Relaxed structures: SrCaO2

In SrCaO2, a fraction x of the Ca atoms was replaced by Ba. Every composition used one cell of 12 atoms with 3 of these sites, and the atoms and the lattice relaxed.

SrCaO2 (P4/mmm), relaxed in r2SCAN+D3(BJ) (our DFT code):
{"group": "P4/mmm", "cell": {"a": 3.519, "c": 4.972}, "sites": [["Ca", "1d", 0.5, 0.5, 0.5], ["O", "1b", 0, 0, 0.5], ["O", "1c", 0.5, 0.5, 0], ["Sr", "1a", 0, 0, 0]]}

BaSr3Ca2O6 (C2/m), relaxed in PBEsol (our DFT code):
{"group": "C2/m", "cell": {"a": 11.325, "b": 5.103, "c": 7.179, "beta": 108.32}, "sites": [["Ba", "2d", 0, 0.5, 0.5], ["Ca", "4i", 0.1716, 0, 0.8425], ["O", "2a", 0, 0, 0], ["O", "2c", 0, 0, 0.5], ["O", "4i", 0.1751, 0.5, 0.8529], ["O", "4i", 0.1796, 0.5, 0.3227], ["Sr", "2b", 0, 0.5, 0], ["Sr", "4i", 0.1669, 0, 0.3284]]}

BaSr3Ca2O6 (C2/m), relaxed in r2SCAN+D3(BJ) (our DFT code):
{"group": "C2/m", "cell": {"a": 11.36, "b": 5.117, "c": 7.203, "beta": 108.33}, "sites": [["Ba", "2d", 0, 0.5, 0.5], ["Ca", "4i", 0.1711, 0, 0.8425], ["O", "2a", 0, 0, 0], ["O", "2c", 0, 0, 0.5], ["O", "4i", 0.1752, 0.5, 0.8534], ["O", "4i", 0.1802, 0.5, 0.3225], ["Sr", "2b", 0, 0.5, 0], ["Sr", "4i", 0.1672, 0, 0.3285]]}

BaSr3Ca2O6 (C2/m), relaxed in LDA (SIESTA):
{"group": "C2/m", "cell": {"a": 11.224, "b": 5.064, "c": 7.117, "beta": 108.34}, "sites": [["Ba", "2d", 0, 0.5, 0.5], ["Ca", "4i", 0.1708, 0, 0.8422], ["O", "2a", 0, 0, 0], ["O", "2c", 0, 0, 0.5], ["O", "4i", 0.1753, 0.5, 0.8536], ["O", "4i", 0.1801, 0.5, 0.3224], ["Sr", "2b", 0, 0.5, 0], ["Sr", "4i", 0.1671, 0, 0.3284]]}

Ba2Sr3CaO6 (C2/m), relaxed in r2SCAN (our DFT code):
{"group": "C2/m", "cell": {"a": 11.684, "b": 5.252, "c": 7.406, "beta": 108.47}, "sites": [["Ba", "4i", 0.1675, 0.5, 0.3295], ["Ca", "2a", 0, 0, 0], ["O", "2b", 0, 0.5, 0], ["O", "2d", 0, 0.5, 0.5], ["O", "4i", 0.1544, 0, 0.3061], ["O", "4i", 0.1556, 0, 0.8426], ["Sr", "2c", 0, 0, 0.5], ["Sr", "4i", 0.1658, 0.5, 0.8407]]}

Ba2Sr3CaO6 (C2/m), relaxed in PBEsol (our DFT code):
{"group": "C2/m", "cell": {"a": 11.594, "b": 5.209, "c": 7.347, "beta": 108.47}, "sites": [["Ba", "4i", 0.1676, 0.5, 0.3298], ["Ca", "2a", 0, 0, 0], ["O", "2b", 0, 0.5, 0], ["O", "2d", 0, 0.5, 0.5], ["O", "4i", 0.1541, 0, 0.3061], ["O", "4i", 0.1561, 0, 0.8423], ["Sr", "2c", 0, 0, 0.5], ["Sr", "4i", 0.1658, 0.5, 0.8406]]}

Ba2Sr3CaO6 (C2/m), relaxed in r2SCAN+D3(BJ) (our DFT code):
{"group": "C2/m", "cell": {"a": 11.638, "b": 5.229, "c": 7.377, "beta": 108.48}, "sites": [["Ba", "4i", 0.168, 0.5, 0.3299], ["Ca", "2a", 0, 0, 0], ["O", "2b", 0, 0.5, 0], ["O", "2d", 0, 0.5, 0.5], ["O", "4i", 0.1542, 0, 0.3059], ["O", "4i", 0.1555, 0, 0.8427], ["Sr", "2c", 0, 0, 0.5], ["Sr", "4i", 0.1656, 0.5, 0.8407]]}

BaSrO2 (P4/mmm), relaxed in r2SCAN+D3(BJ) (our DFT code):
{"group": "P4/mmm", "cell": {"a": 3.785, "c": 5.348}, "sites": [["Ba", "1d", 0.5, 0.5, 0.5], ["O", "1b", 0, 0, 0.5], ["O", "1c", 0.5, 0.5, 0], ["Sr", "1a", 0, 0, 0]]}
